Relaxed structures: PtCu3Al4

In PtCu3Al4, a fraction x of the Cu atoms was replaced by Co. Every composition used one cell of 8 atoms with 3 of these sites, and the atoms and the lattice relaxed.

PtCu3Al4 (Im-3m), relaxed in rVV10 (our DFT code):
{"group": "Im-3m", "cell": {"a": 6.052}, "sites": [["Al", "8c", 0.25, 0.25, 0.25], ["Cu", "6b", 0, 0, 0.5], ["Pt", "2a", 0, 0, 0]]}

PtCoCu2Al4 (I4/mmm), relaxed in PBEsol (VASP):
{"group": "I4/mmm", "cell": {"a": 5.963, "c": 5.797}, "sites": [["Al", "8f", 0.25, 0.25, 0.25], ["Co", "2b", 0, 0, 0.5], ["Cu", "4c", 0, 0.5, 0], ["Pt", "2a", 0, 0, 0]]}

PtCoCu2Al4 (I4/mmm), relaxed in rVV10 (our DFT code):
{"group": "I4/mmm", "cell": {"a": 6.05, "c": 5.867}, "sites": [["Al", "8f", 0.25, 0.25, 0.25], ["Co", "2b", 0, 0, 0.5], ["Cu", "4c", 0, 0.5, 0], ["Pt", "2a", 0, 0, 0]]}

PtCo2CuAl4 (I4/mmm), spin-polarized, relaxed in PBEsol (VASP):
{"group": "I4/mmm", "cell": {"a": 5.808, "c": 5.947}, "sites": [["Al", "8f", 0.25, 0.25, 0.25], ["Co", "4c", 0, 0.5, 0], ["Cu", "2b", 0, 0, 0.5], ["Pt", "2a", 0, 0, 0]]}

PtCo3Al4 (Im-3m), spin-polarized, relaxed in rVV10 (our DFT code):
{"group": "Im-3m", "cell": {"a": 5.875}, "sites": [["Al", "8c", 0.25, 0.25, 0.25], ["Co", "6b", 0, 0, 0.5], ["Pt", "2a", 0, 0, 0]]}
